Computed properties of Tl2PbSnI6 (P4/mmm)

Tl2PbSnI6 was modelled from Cs2PbSnI6 (P4/mmm; itself made from CsPbBr3 by substitution) by replacing Cs by Tl.

We optimised the atoms and lattice with plane-wave PBE in our DFT code, keeping the symmetry. We then ran the hybrid HSE06@PBE (GPAW) on the result. For comparison we relaxed it with the machine-learned potential PET-MAD-S 1.6.

Computing times, on virtual CPUs of a shared Intel Xeon (Granite Rapids) server
Method | k-points | One run
PBE (our DFT code) | 4×4×2 | 72 s on 1 CPU
r2SCAN+rVV10 (our DFT code) | 4×4×2 | 53 s on 1 CPU
HSE06@PBE (GPAW) | 2×2×1 | not given
PET-MAD-S 1.6 | n/a | under 1 s on 1 CPU
One run is the wall time to compute the 10-atom cell from scratch, at fixed geometry with those k-points, plus any analysis of its bands, orbitals and charges, which differs between methods.

A machine-learned potential finds that this structure, once disturbed, distorts and gains at least 99 meV per atom. Spin-orbit coupling is left out of the properties listed below, though the crystal holds I, Pb and Tl. The formation energy's elemental references include the I2 molecule.

The crystal is tetragonal (P4/mmm). Its primitive cell in JSON:
{"lattice_angstrom": [[6.2958, 0.0, 0.0], [0.0, 6.2958, 0.0], [0.0, 0.0, 12.591]], "species": ["Sn", "I", "I", "I", "I", "I", "I", "Tl", "Tl", "Pb"], "fractional": [[0.5, 0.5, 0.0], [0.5, 0.0, 0.0], [0.0, 0.5, 0.0], [0.5, 0.5, 0.7541], [0.5, 0.0, 0.5], [0.0, 0.5, 0.5], [0.5, 0.5, 0.2459], [0.0, 0.0, 0.7658], [0.0, 0.0, 0.2342], [0.5, 0.5, 0.5]]}

Band gap (eV): PBE gives 0.78, HSE06@PBE gives 1.25
Formation energy (eV/atom): PBE gives −0.617, PET-MAD-S 1.6 gives −0.706
Volume per atom (Å³): PBE gives 49.91, PET-MAD-S 1.6 gives 47.93
Highest TO phonon at Γ (cm⁻¹): PBE gives 113, PET-MAD-S 1.6 gives 128

In PBE the gap is direct; the valence edge is mainly I p and Sn s; the conduction edge is mainly Sn p.

At 0 K, PBE finds it unstable, with imaginary vibration at the zone centre (down to 38i cm⁻¹).